Relaxed structures: NbWSe4

Biaxial strain was applied to NbWSe4 in the (0001) plane. Positive strain is tensile. The atoms and the rest of the lattice relaxed, so that the only stress is the imposed one.

NbWSe4 (P-3m1), relaxed in r2SCAN+D3(BJ) (VASP):
{"group": "P-3m1", "cell": {"a": 3.375, "c": 25.878}, "sites": [["Nb", "2d", "1/3", "2/3", 0.3745], ["Se", "2d", "1/3", "2/3", 0.0614], ["Se", "2d", "1/3", "2/3", 0.188], ["Se", "2d", "1/3", "2/3", 0.5602], ["Se", "2d", "1/3", "2/3", 0.6908], ["W", "2d", "1/3", "2/3", 0.8753]]}

NbWSe4 (P-3m1), -0.8% biaxial strain in the (0001) plane, relaxed in r2SCAN+D3(BJ) (VASP):
{"group": "P-3m1", "cell": {"a": 3.348, "c": 25.948}, "sites": [["Nb", "2d", "1/3", "2/3", 0.3747], ["Se", "2d", "1/3", "2/3", 0.0613], ["Se", "2d", "1/3", "2/3", 0.1882], ["Se", "2d", "1/3", "2/3", 0.5599], ["Se", "2d", "1/3", "2/3", 0.6909], ["W", "2d", "1/3", "2/3", 0.8753]]}

NbWSe4 (P-3m1), -0.8% biaxial strain in the (0001) plane, relaxed in rev-vdW-DF2 (VASP):
{"group": "P-3m1", "cell": {"a": 3.346, "c": 25.99}, "sites": [["Nb", "2d", "1/3", "2/3", 0.3745], ["Se", "2d", "1/3", "2/3", 0.0606], ["Se", "2d", "1/3", "2/3", 0.1892], ["Se", "2d", "1/3", "2/3", 0.5593], ["Se", "2d", "1/3", "2/3", 0.6918], ["W", "2d", "1/3", "2/3", 0.8751]]}

NbWSe4 (P-3m1), -1.6% biaxial strain in the (0001) plane, relaxed in r2SCAN+D3(BJ) (VASP):
{"group": "P-3m1", "cell": {"a": 3.321, "c": 26.022}, "sites": [["Nb", "2d", "1/3", "2/3", 0.3745], ["Se", "2d", "1/3", "2/3", 0.0612], ["Se", "2d", "1/3", "2/3", 0.1885], ["Se", "2d", "1/3", "2/3", 0.5598], ["Se", "2d", "1/3", "2/3", 0.6912], ["W", "2d", "1/3", "2/3", 0.8751]]}

NbWSe4 (P-3m1), -1.6% biaxial strain in the (0001) plane, relaxed in rev-vdW-DF2 (VASP):
{"group": "P-3m1", "cell": {"a": 3.319, "c": 26.079}, "sites": [["Nb", "2d", "1/3", "2/3", 0.3746], ["Se", "2d", "1/3", "2/3", 0.0605], ["Se", "2d", "1/3", "2/3", 0.1894], ["Se", "2d", "1/3", "2/3", 0.559], ["Se", "2d", "1/3", "2/3", 0.6919], ["W", "2d", "1/3", "2/3", 0.875]]}

NbWSe4 (P-3m1), -2.4% biaxial strain in the (0001) plane, relaxed in r2SCAN+D3(BJ) (VASP):
{"group": "P-3m1", "cell": {"a": 3.294, "c": 26.103}, "sites": [["Nb", "2d", "1/3", "2/3", 0.3745], ["Se", "2d", "1/3", "2/3", 0.0611], ["Se", "2d", "1/3", "2/3", 0.1888], ["Se", "2d", "1/3", "2/3", 0.5596], ["Se", "2d", "1/3", "2/3", 0.6913], ["W", "2d", "1/3", "2/3", 0.875]]}

NbWSe4 (P-3m1), -2.4% biaxial strain in the (0001) plane, relaxed in rev-vdW-DF2 (VASP):
{"group": "P-3m1", "cell": {"a": 3.292, "c": 26.17}, "sites": [["Nb", "2d", "1/3", "2/3", 0.3746], ["Se", "2d", "1/3", "2/3", 0.0604], ["Se", "2d", "1/3", "2/3", 0.1896], ["Se", "2d", "1/3", "2/3", 0.5588], ["Se", "2d", "1/3", "2/3", 0.692], ["W", "2d", "1/3", "2/3", 0.875]]}

NbWSe4 (P-3m1), -2.4% biaxial strain in the (0001) plane, other dimensions held, relaxed in r2SCAN+D3(BJ) (VASP):
{"group": "P-3m1", "cell": {"a": 3.294, "c": 25.879}, "sites": [["Nb", "2d", "1/3", "2/3", 0.3745], ["Se", "2d", "1/3", "2/3", 0.0605], ["Se", "2d", "1/3", "2/3", 0.1891], ["Se", "2d", "1/3", "2/3", 0.5592], ["Se", "2d", "1/3", "2/3", 0.6919], ["W", "2d", "1/3", "2/3", 0.8752]]}

NbWSe4 (P-3m1), -2.4% biaxial strain in the (0001) plane, other dimensions held, relaxed in rev-vdW-DF2 (VASP):
{"group": "P-3m1", "cell": {"a": 3.292, "c": 25.907}, "sites": [["Nb", "2d", "1/3", "2/3", 0.3745], ["Se", "2d", "1/3", "2/3", 0.0597], ["Se", "2d", "1/3", "2/3", 0.1901], ["Se", "2d", "1/3", "2/3", 0.5583], ["Se", "2d", "1/3", "2/3", 0.6927], ["W", "2d", "1/3", "2/3", 0.8751]]}
